Relaxed structures: NiAgZn5

In NiAgZn5, every Ag atom was replaced by Li, Mg or Pd. Each began in the structure of NiAgZn5, and the atoms and the lattice relaxed within its symmetry.

NiAgZn5 (P4/mmm), relaxed in PBEsol:
{"group": "P4/mmm", "cell": {"a": 4.125, "c": 5.958}, "sites": [["Ag", "1d", 0.5, 0.5, 0.5], ["Ni", "1a", 0, 0, 0], ["Zn", "1b", 0, 0, 0.5], ["Zn", "4i", 0, 0.5, 0.2129]]}

NiLiZn5 (P4/mmm), unstable to distortion according to a learned potential, relaxed in PBEsol:
{"group": "P4/mmm", "cell": {"a": 4.175, "c": 5.605}, "sites": [["Li", "1d", 0.5, 0.5, 0.5], ["Ni", "1a", 0, 0, 0], ["Zn", "1b", 0, 0, 0.5], ["Zn", "4i", 0, 0.5, 0.2231]]}

NiMgZn5 (P4/mmm), unstable to distortion according to a learned potential, relaxed in PBEsol:
{"group": "P4/mmm", "cell": {"a": 4.095, "c": 6.25}, "sites": [["Mg", "1d", 0.5, 0.5, 0.5], ["Ni", "1a", 0, 0, 0], ["Zn", "1b", 0, 0, 0.5], ["Zn", "4i", 0, 0.5, 0.2044]]}

NiMgZn5 (P4/mmm), held on the lattice of NiAgZn5, relaxed in r2SCAN:
{"group": "P4/mmm", "cell": {"a": 4.164, "c": 5.934}, "sites": [["Mg", "1d", 0.5, 0.5, 0.5], ["Ni", "1a", 0, 0, 0], ["Zn", "1b", 0, 0, 0.5], ["Zn", "4i", 0, 0.5, 0.2093]]}

NiMgZn5 (P4/mmm), held on the lattice of NiAgZn5, relaxed in PBEsol:
{"group": "P4/mmm", "cell": {"a": 4.125, "c": 5.958}, "sites": [["Mg", "1d", 0.5, 0.5, 0.5], ["Ni", "1a", 0, 0, 0], ["Zn", "1b", 0, 0, 0.5], ["Zn", "4i", 0, 0.5, 0.2088]]}
